Relaxed structures: Co3S4

The amount of Te in Co3S4 was varied, by putting it in place of one S atom in cells of 28 and 14 atoms. In each cell the atoms and the lattice relaxed.

Co3S4 (Fd-3m), relaxed in rSCAN (GPAW):
{"group": "Fd-3m", "origin": 2, "cell": {"a": 9.257}, "sites": [["Co", "8b", 0.125, 0.125, 0.625], ["Co", "16c", 0, 0, 0], ["S", "32e", 0.0074, 0.0074, 0.2426]]}

Te substituting for S in Co3S4 (Fd-3m), 6.25% Te, relaxed in PBE (VASP):
28
Lattice="4.6863 4.6863 0.0222 4.6571 -4.6571 0 -0.0221 -0.0221 -9.3937" pbc="T T T"
Co 4.83 0.173 -9.214
S 3.566 -3.596 -8.286
S 1.061 -1.091 -8.286
Co 1.161 1.161 -8.194
Co 3.505 3.505 -8.245
S 5.919 -1.228 -8.077
S 3.429 1.262 -8.077
Co 6.962 2.305 -7.072
S 3.513 -1.144 -5.904
S 1.217 1.217 -5.923
S 3.416 3.416 -5.929
Co 5.763 -1.165 -5.831
Co 3.492 1.106 -5.831
S 5.76 1.103 -5.768
Co 4.651 4.651 -4.704
Co 3.526 -1.131 -3.703
S 5.773 -1.077 -3.596
S 3.58 1.116 -3.596
S 3.435 -3.436 -3.453
S 1.221 -1.222 -3.453
Co 5.841 1.184 -3.517
Co 2.296 2.296 -2.374
Te 3.49 -1.167 -1.201
S 5.964 1.307 -1.243
Co 8.246 1.002 -1.132
S 1.117 1.117 -1.059
S 3.466 3.466 -1.098
Co 5.659 3.588 -1.132

Te substituting for S in Co3S4 (Fd-3m), 12.5% Te, relaxed in PBE (VASP):
14
Lattice="0.0422 4.735 4.735 -0.0001 -4.6928 4.6929 4.6928 0.0001 -4.6929" pbc="T T T"
Te 3.501 -1.192 -1.192
Co 3.596 3.596 1.006
S 3.628 -3.591 1.101
S 1.101 -1.065 1.101
Co 1.205 1.205 1.205
S 3.486 1.309 1.309
Co 2.283 -2.41 2.283
S 3.49 -1.203 3.49
S 1.309 1.309 3.486
S 1.101 -3.591 3.628
Co 3.596 1.006 3.596
Co 1.006 3.596 3.596
Co 0.177 0.177 4.87
S 1.309 -1.207 6.002

Te substituting for S in Co3S4 (Fd-3m), 12.5% Te, relaxed in rSCAN (GPAW):
14
Lattice="0.0191 4.7061 4.7061 0 -4.687 4.687 4.687 0 -4.687" pbc="T T T"
Te 3.503 -1.184 -1.184
Co 3.555 3.555 1.022
S 3.612 -3.597 1.09
S 1.09 -1.075 1.09
Co 1.191 1.191 1.191
S 3.459 1.29 1.29
Co 2.279 -2.408 2.279
S 3.488 -1.199 3.488
S 1.29 1.29 3.459
S 1.09 -3.597 3.612
Co 3.555 1.022 3.555
Co 1.022 3.555 3.555
Co 0.171 0.171 4.858
S 1.29 -1.228 5.977
